Orthorhombic CaCr2O4 from first principles

CaCr2O4 was built from MgCr2O4 (Fd-3m) by replacing Mg by Ca.

Our DFT code relaxed the cell in PBEsol, with our DFT code's soft PAW datasets, plane waves to 420 eV, Gaussian smearing of 0.02 eV. That geometry also served for local-orbital PBEsol+U (SIESTA; U = 3.5 eV on Cr 3d).

Computing times, on virtual CPUs of a shared Intel Xeon (Granite Rapids) server
Method | k-points | One run
PBEsol (our DFT code) | 6×6×6 | 1.8 min on 1 CPU
PBEsol+U (SIESTA) | 6×6×6 | not given
One run is the wall time to compute the 14-atom cell from scratch, at fixed geometry with those k-points, plus any analysis of its bands, orbitals and charges, which differs between methods.

To within 0.02 Å, the relaxed crystal has the higher symmetry I41/amd. In a test of crystals so near a higher symmetry, about one in twenty had stopped over 1 meV per atom short of its minimum. Bulk CaCr2O4 was computed with one antiparallel order, which can lower its symmetry. At its relaxed geometry under PBEsol, the parallel order ends about 105 meV per magnetic atom higher, and no other order was tried.

{"space_group": "Imma (No. 74)", "abc_angstrom": [6.46, 6.46, 7.275], "angles": [90, 90, 90], "sites": [["O", "8h", 0, 0.5633, 0.2341], ["O", "8i", 0.3133, 0.25, 0.0159], ["Ca", "4e", 0, 0.25, 0.125], ["Cr", "4b", 0, 0, 0.5], ["Cr", "4d", 0.25, 0.25, 0.75]]}

At 0 K, PBEsol finds no imaginary vibration at the zone centre.

Property | Method and value
Band gap (eV) | PBEsol gives 1.39, PBEsol+U gives 2.81
Formation energy (eV/atom) | PBEsol gives −2.284
Volume per atom (Å³) | PBEsol gives 10.84
Bulk modulus (GPa) | PBEsol gives 122
Harmonic-mean hole mass (m_e) | PBEsol gives 2.45
Shear modulus (GPa) | PBEsol gives 44

In PBEsol the gap is indirect; the valence edge is mainly Cr d and O p; the conduction edge is mainly Cr d. r2SCAN in our DFT code has no result, as it relaxes the crystal to another structure. The machine-learned potential PET-OMat-S+D3(BJ) has no result, as it relaxes the crystal to another structure.